Relaxed structures: KNaMg2As2

In strained KNaMg2As2, one As atom in 8 (site 2 of 2) was replaced by Si or S. All runs used one cell of 24 atoms, in which the atoms and the lattice normal to the strained plane relaxed.

KNaMg2As2 (Pmm2), under -1.5% of biaxial strain in the (100) plane, relaxed in PBEsol (VASP):
{"group": "Pmm2", "cell": {"a": 4.387, "b": 4.486, "c": 7.353}, "sites": [["As", "1b", 0, 0.5, 0.795], ["As", "1c", 0.5, 0, 0.207], ["K", "1c", 0.5, 0, 0.6369], ["Mg", "1a", 0, 0, 0.0008], ["Mg", "1d", 0.5, 0.5, 0.0029], ["Na", "1b", 0, 0.5, 0.3574]]}

Si substituting for As (site 2 of 2) in KNaMg2As2 (Pmm2), under -1.5% of biaxial strain in the (100) plane, 1 in 8, spin-polarized, relaxed in PBEsol (VASP):
24
Lattice="-8.7737 0 0 0 0 -8.99 -4.3869 -7.3529 4.495" pbc="T T T"
Na -6.632 -2.641 -6.771
Na -2.142 -2.641 -6.771
Mg -8.774 -0.02 -6.769
Mg -4.387 -0.033 -6.742
Mg -10.996 -7.32 -4.495
Mg -6.551 -7.32 -4.495
K -8.774 -4.672 -4.495
K -4.387 -4.663 -4.495
As -8.774 -1.513 -4.495
As -4.387 -1.511 -4.495
Mg -6.585 -0.012 -4.495
Mg -2.189 -0.012 -4.495
As -10.962 -5.831 -2.244
As -6.586 -5.831 -2.244
Na -6.632 -2.641 -2.219
Na -2.142 -2.641 -2.219
Mg -8.774 -0.02 -2.221
Mg -4.387 -0.033 -2.248
K -8.774 -4.739 0
K -4.387 -4.676 0
Si -8.774 -1.582 0
As -4.387 -1.516 0
As -10.962 -5.831 2.244
As -6.586 -5.831 2.244

S substituting for As (site 2 of 2) in KNaMg2As2 (Pmm2), under -1.5% of biaxial strain in the (100) plane, 1 in 8, relaxed in PBEsol (VASP):
24
Lattice="-8.7737 0 0 0 0 -9.0269 -4.3869 -7.3529 4.5135" pbc="T T T"
Mg -4.387 -0.034 -6.765
Mg -8.774 -0.051 -6.74
Na -6.461 -2.659 -6.624
Na -2.312 -2.659 -6.624
K -8.774 -4.688 -4.513
K -4.387 -4.732 -4.513
As -8.774 -1.551 -4.513
As -4.387 -1.536 -4.513
Mg -6.573 -0.006 -4.513
Mg -2.201 -0.006 -4.513
Na -6.461 -2.659 -2.403
Na -2.312 -2.659 -2.403
As -10.973 -5.861 -2.265
As -6.575 -5.861 -2.265
Mg -8.774 -0.051 -2.287
Mg -4.387 -0.034 -2.262
K -4.387 -4.684 0
K -8.774 -4.476 0
As -4.387 -1.557 0
S -8.774 -1.28 0
Mg -6.552 -0.029 0
Mg -2.222 -0.029 0
As -10.973 -5.861 2.265
As -6.575 -5.861 2.265
